Relaxed structures: Li2O

Films of Li2O were cut with (001), (100), (110) or (101) faces. Each has the bulk's composition, and bare surfaces. The in-plane lattice was held at the bulk's, and all atoms relaxed.

Li2O (P42/mnm), relaxed in r2SCAN+D4 (our DFT code):
{"group": "P4_2/mnm", "cell": {"a": 4.264, "c": 3.055}, "sites": [["Li", "4f", 0.1878, 0.8122, 0.5], ["O", "2a", 0, 0, 0]]}

Li2O (P42/mnm), relaxed in optB88-vdW (SIESTA):
{"group": "P4_2/mnm", "cell": {"a": 4.367, "c": 3.109}, "sites": [["Li", "4f", 0.1891, 0.8109, 0.5], ["O", "2a", 0, 0, 0]]}

The (001) surface of Li2O (P42/mnm), 10.7 Å film, relaxed in HSE06 (our DFT code):
21
Lattice="4.2707 0 0 0 4.2707 0 0 0 22.1763" pbc="T T F"
Li 3.367 0.904 6.587
O 2.135 2.135 6.618
Li 0.904 3.367 6.587
O 0 0 7.974
Li 1.33 1.33 8.052
Li 2.94 2.94 8.052
Li 3.466 0.805 9.553
O 2.135 2.135 9.583
Li 0.805 3.466 9.553
O 0 0 11.088
Li 1.334 1.334 11.088
Li 2.937 2.937 11.088
Li 3.466 0.805 12.624
O 2.135 2.135 12.593
Li 0.805 3.466 12.624
Li 1.33 1.33 14.124
Li 2.94 2.94 14.124
O 0 0 14.202
Li 3.367 0.904 15.589
O 2.135 2.135 15.559
Li 0.904 3.367 15.589

The (001) surface of Li2O (P42/mnm), 10.7 Å film, relaxed in PBEsol (VASP):
21
Lattice="4.2883 0 0 0 4.2883 0 0 0 22.1763" pbc="T T F"
Li 3.385 0.904 6.55
O 2.144 2.144 6.59
Li 0.904 3.385 6.55
O 0 0 7.955
Li 1.334 1.334 8.036
Li 2.955 2.955 8.036
Li 3.478 0.81 9.541
Li 0.81 3.478 9.541
O 2.144 2.144 9.574
O 0 0 11.088
Li 1.337 1.337 11.088
Li 2.952 2.952 11.088
Li 3.478 0.81 12.635
O 2.144 2.144 12.602
Li 0.81 3.478 12.635
Li 1.334 1.334 14.141
Li 2.955 2.955 14.141
O 0 0 14.221
Li 3.385 0.904 15.626
O 2.144 2.144 15.586
Li 0.904 3.385 15.626

The (001) surface of Li2O (P42/mnm), 10.7 Å film, relaxed in r2SCAN (our DFT code):
21
Lattice="4.2775 0 0 0 4.2775 0 0 0 22.1763" pbc="T T F"
Li 3.375 0.902 6.564
O 2.139 2.139 6.608
Li 0.902 3.375 6.564
O 0 0 7.967
Li 1.332 1.332 8.045
Li 2.946 2.946 8.045
Li 3.471 0.806 9.548
Li 0.806 3.471 9.548
O 2.139 2.139 9.579
O 0 0 11.088
Li 1.336 1.336 11.088
Li 2.942 2.942 11.088
Li 3.471 0.806 12.628
O 2.139 2.139 12.597
Li 0.806 3.471 12.628
Li 1.332 1.332 14.131
Li 2.946 2.946 14.131
O 0 0 14.209
Li 3.375 0.902 15.612
O 2.139 2.139 15.568
Li 0.902 3.375 15.612

The (001) surface of Li2O (P42/mnm), 10.7 Å film, relaxed in r2SCAN+D4 (our DFT code):
21
Lattice="4.2643 0 0 0 4.2643 0 0 0 22.1763" pbc="T T F"
Li 3.367 0.898 6.566
O 2.132 2.132 6.611
Li 0.898 3.367 6.566
O 0 0 7.972
Li 1.328 1.328 8.049
Li 2.936 2.936 8.049
Li 3.461 0.804 9.55
O 2.132 2.132 9.581
Li 0.804 3.461 9.55
O 0 0 11.088
Li 1.331 1.331 11.088
Li 2.933 2.933 11.088
Li 3.461 0.804 12.626
O 2.132 2.132 12.595
Li 0.804 3.461 12.626
Li 1.328 1.328 14.127
Li 2.936 2.936 14.127
O 0 0 14.204
Li 3.367 0.898 15.61
O 2.132 2.132 15.566
Li 0.898 3.367 15.61

The (001) surface of Li2O (P42/mnm), 10.7 Å film, relaxed in optB88-vdW (SIESTA):
21
Lattice="4.3665 0 0 0 4.3665 0 0 0 22.1763" pbc="T T F"
Li 3.445 0.922 6.481
O 2.183 2.183 6.538
Li 0.922 3.445 6.481
O 0 0 7.913
Li 1.353 1.353 7.996
Li 3.013 3.013 7.996
Li 3.537 0.829 9.522
Li 0.829 3.537 9.522
O 2.183 2.183 9.556
O 0 0 11.088
Li 1.358 1.358 11.088
Li 3.008 3.008 11.088
O 2.183 2.183 12.62
Li 3.537 0.829 12.654
Li 0.829 3.537 12.654
Li 1.353 1.353 14.181
Li 3.013 3.013 14.181
O 0 0 14.264
O 2.183 2.183 15.638
Li 3.445 0.922 15.695
Li 0.922 3.445 15.695

The (100) surface of Li2O (P42/mnm), 10.7 Å film, relaxed in PBEsol (VASP):
15
Lattice="4.2883 0 0 0 3.065 0 0 0 23.1805" pbc="T T F"
Li 3.703 1.532 6.489
O 4.261 0 7.259
Li 0.859 1.532 8.072
Li 2.945 0 8.612
O 2.144 1.532 9.437
Li 1.343 0 10.256
Li 3.491 1.532 10.768
O 0 0 11.59
Li 0.798 1.532 12.412
Li 2.945 0 12.925
O 2.144 1.532 13.743
Li 1.343 0 14.569
Li 3.429 1.532 15.109
O 0.028 0 15.922
Li 0.586 1.532 16.691

The (100) surface of Li2O (P42/mnm), 10.7 Å film, relaxed in r2SCAN+D4 (our DFT code):
15
Lattice="4.2643 0 0 0 3.0552 0 0 0 23.1805" pbc="T T F"
Li 3.693 1.528 6.519
O 4.238 0 7.292
Li 0.849 1.528 8.101
Li 2.92 0 8.63
O 2.131 1.528 9.455
Li 1.341 0 10.269
Li 3.477 1.528 10.773
O 0 0 11.59
Li 0.788 1.528 12.407
Li 2.923 0 12.912
O 2.133 1.528 13.726
Li 1.345 0 14.55
Li 3.416 1.528 15.08
O 0.026 0 15.889
Li 0.571 1.528 16.661

The (100) surface of Li2O (P42/mnm), 10.7 Å film, relaxed in optB88-vdW (SIESTA):
15
Lattice="4.3665 0 0 0 3.1089 0 0 0 23.1805" pbc="T T F"
Li 3.784 1.554 6.383
O 4.339 0 7.189
Li 0.886 1.554 8.014
Li 3.004 0 8.558
O 2.183 1.554 9.406
Li 1.365 0 10.241
Li 3.551 1.554 10.752
O 0 0 11.59
Li 0.815 1.554 12.428
Li 3.001 0 12.94
O 2.184 1.554 13.774
Li 1.363 0 14.623
Li 3.481 1.554 15.166
O 0.027 0 15.991
Li 0.583 1.554 16.797

The (110) surface of Li2O (P42/mnm), 9.1 Å film, relaxed in HSE06 (our DFT code):
18
Lattice="3.0519 0 0 0 6.0396 0 0 0 21.3392" pbc="T T F"
Li 0 0 6.622
O 1.526 0 7.544
Li 1.526 1.943 7.552
Li 1.526 4.097 7.552
O 0 3.02 7.667
Li 0 0 8.79
Li 0 3.02 9.526
O 0 0 10.67
Li 1.526 1.159 10.67
O 1.526 3.02 10.67
Li 1.526 4.881 10.67
Li 0 3.02 11.814
Li 0 0 12.549
O 0 3.02 13.672
O 1.526 0 13.795
Li 1.526 1.943 13.787
Li 1.526 4.097 13.787
Li 0 0 14.717

The (110) surface of Li2O (P42/mnm), 9.1 Å film, relaxed in PBEsol (VASP):
18
Lattice="3.065 0 0 0 6.0646 0 0 0 21.3392" pbc="T T F"
Li 0 0 6.576
O 1.532 0 7.52
Li 1.532 1.944 7.535
Li 1.532 4.121 7.535
O 0 3.032 7.649
Li 0 0 8.774
Li 0 3.032 9.516
O 0 0 10.67
Li 1.532 1.165 10.67
O 1.532 3.032 10.67
Li 1.532 4.899 10.67
Li 0 3.032 11.823
Li 0 0 12.565
O 0 3.032 13.69
O 1.532 0 13.82
Li 1.532 1.944 13.804
Li 1.532 4.121 13.804
Li 0 0 14.763

The (110) surface of Li2O (P42/mnm), 9.1 Å film, relaxed in r2SCAN (our DFT code):
18
Lattice="3.0604 0 0 0 6.0493 0 0 0 21.3392" pbc="T T F"
Li 0 0 6.602
O 1.53 0 7.54
Li 1.53 1.943 7.549
Li 1.53 4.106 7.549
O 0 3.025 7.666
Li 0 0 8.784
Li 0 3.025 9.525
O 0 0 10.67
Li 1.53 1.16 10.67
O 1.53 3.025 10.67
Li 1.53 4.89 10.67
Li 0 3.025 11.815
Li 0 0 12.555
O 0 3.025 13.673
O 1.53 0 13.799
Li 1.53 1.943 13.79
Li 1.53 4.106 13.79
Li 0 0 14.737

The (110) surface of Li2O (P42/mnm), 9.1 Å film, relaxed in r2SCAN+D4 (our DFT code):
18
Lattice="3.0552 0 0 0 6.0306 0 0 0 21.3392" pbc="T T F"
Li 0 0 6.608
O 1.528 0 7.548
Li 1.528 1.936 7.557
Li 1.528 4.094 7.557
O 0 3.015 7.672
Li 0 0 8.788
Li 0 3.015 9.527
O 0 0 10.67
Li 1.528 1.156 10.67
O 1.528 3.015 10.67
Li 1.528 4.875 10.67
Li 0 3.015 11.812
Li 0 0 12.552
O 0 3.015 13.667
O 1.528 0 13.792
Li 1.528 1.936 13.783
Li 1.528 4.094 13.783
Li 0 0 14.731

The (110) surface of Li2O (P42/mnm), 9.1 Å film, relaxed in optB88-vdW (SIESTA):
18
Lattice="3.1089 0 0 0 6.1752 0 0 0 21.3392" pbc="T T F"
Li 0 0 6.486
O 1.554 0 7.46
Li 1.554 1.976 7.474
Li 1.554 4.199 7.474
O 0 3.088 7.605
Li 0 0 8.745
Li 0 3.088 9.492
O 0 0 10.67
Li 1.554 1.193 10.67
O 1.554 3.088 10.67
Li 1.554 4.982 10.67
Li 0 3.088 11.847
Li 0 0 12.594
O 0 3.088 13.734
O 1.554 0 13.879
Li 1.554 1.976 13.865
Li 1.554 4.199 13.865
Li 0 0 14.853

The (101) surface of Li2O (P42/mnm), 10.0 Å film, relaxed in HSE06 (our DFT code):
24
Lattice="4.2707 0 0 0 5.249 0 0 0 22.02" pbc="T T F"
Li 1.335 2.366 6.678
Li 0.8 4.991 6.678
O 2.066 0.871 7.3
O 0.069 3.495 7.3
Li 3.491 1.916 8
Li 2.915 4.541 8
Li 1.359 0.636 9.041
Li 0.777 3.26 9.041
O 4.257 1.701 9.767
O 2.149 4.325 9.767
Li 3.496 0.144 10.526
Li 2.91 2.768 10.526
Li 0.775 1.492 11.494
Li 1.36 4.116 11.494
O 2.122 2.559 12.253
O 0.013 5.184 12.253
Li 2.912 1 12.979
Li 3.494 3.625 12.979
Li 1.355 2.344 14.02
Li 0.78 4.969 14.02
O 2.204 0.765 14.72
O 4.202 3.39 14.72
Li 3.471 1.894 15.342
Li 2.935 4.519 15.342

The (101) surface of Li2O (P42/mnm), 10.0 Å film, relaxed in PBEsol (VASP):
24
Lattice="4.2883 0 0 0 5.271 0 0 0 22.02" pbc="T T F"
Li 1.365 2.386 6.642
Li 0.779 5.021 6.642
O 2.077 0.865 7.273
O 0.067 3.5 7.273
Li 3.515 1.906 7.977
Li 2.918 4.542 7.977
Li 1.37 0.643 9.03
Li 0.774 3.279 9.03
O 4.276 1.705 9.758
O 2.157 4.341 9.758
Li 3.515 0.135 10.518
Li 2.917 2.77 10.518
Li 0.773 1.508 11.502
Li 1.371 4.143 11.502
O 2.132 2.573 12.262
O 0.013 5.208 12.262
Li 2.918 0.999 12.99
Li 3.514 3.635 12.99
Li 1.371 2.372 14.043
Li 0.774 5.007 14.043
O 2.211 0.778 14.747
O 4.221 3.413 14.747
Li 3.509 1.892 15.378
Li 2.924 4.528 15.378

The (101) surface of Li2O (P42/mnm), 10.0 Å film, relaxed in r2SCAN (our DFT code):
24
Lattice="4.2775 0 0 0 5.2596 0 0 0 22.02" pbc="T T F"
Li 1.359 2.387 6.657
Li 0.78 5.017 6.657
O 2.069 0.873 7.292
O 0.07 3.503 7.292
Li 3.506 1.912 7.991
Li 2.91 4.542 7.991
Li 1.365 0.642 9.038
Li 0.773 3.272 9.038
O 4.265 1.704 9.764
O 2.152 4.334 9.764
Li 3.506 0.14 10.522
Li 2.911 2.77 10.522
Li 0.772 1.499 11.498
Li 1.367 4.129 11.498
O 2.126 2.564 12.256
O 0.013 5.194 12.256
Li 2.912 0.997 12.982
Li 3.504 3.627 12.982
Li 1.368 2.356 14.029
Li 0.771 4.986 14.029
O 2.208 0.766 14.728
O 4.208 3.396 14.728
Li 3.498 1.882 15.363
Li 2.918 4.511 15.363

The (101) surface of Li2O (P42/mnm), 10.0 Å film, relaxed in r2SCAN+D4 (our DFT code):
24
Lattice="4.2643 0 0 0 5.2458 0 0 0 22.02" pbc="T T F"
Li 1.364 2.391 6.661
Li 0.768 5.014 6.661
O 2.064 0.874 7.296
O 0.068 3.497 7.296
Li 3.5 1.908 7.994
Li 2.897 4.531 7.994
Li 1.364 0.645 9.041
Li 0.768 3.268 9.041
O 4.252 1.702 9.766
O 2.145 4.324 9.766
Li 3.497 0.138 10.522
Li 2.9 2.761 10.522
Li 0.767 1.496 11.498
Li 1.365 4.119 11.498
O 2.12 2.556 12.254
O 0.012 5.179 12.254
Li 2.9 0.99 12.979
Li 3.496 3.613 12.979
Li 1.368 2.35 14.026
Li 0.764 4.973 14.026
O 2.2 0.76 14.724
O 4.196 3.383 14.724
Li 3.496 1.866 15.359
Li 2.9 4.489 15.359

The (101) surface of Li2O (P42/mnm), 10.0 Å film, relaxed in optB88-vdW (SIESTA):
24
Lattice="4.3665 0 0 0 5.3602 0 0 0 22.02" pbc="T T F"
Li 1.387 2.414 6.566
Li 0.796 5.094 6.566
O 2.11 0.871 7.224
O 0.073 3.551 7.224
Li 3.575 1.925 7.929
Li 2.975 4.605 7.929
Li 1.387 0.647 9.004
Li 0.796 3.327 9.004
O 4.353 1.73 9.741
O 2.197 4.411 9.741
Li 3.573 0.136 10.509
Li 2.977 2.816 10.509
Li 0.794 1.534 11.511
Li 1.389 4.214 11.511
O 2.17 2.62 12.279
O 0.013 5.3 12.279
Li 2.98 1.023 13.016
Li 3.57 3.704 13.016
Li 1.392 2.426 14.091
Li 0.792 5.106 14.091
O 2.256 0.8 14.796
O 4.294 3.48 14.796
Li 3.571 1.936 15.454
Li 2.979 4.616 15.454
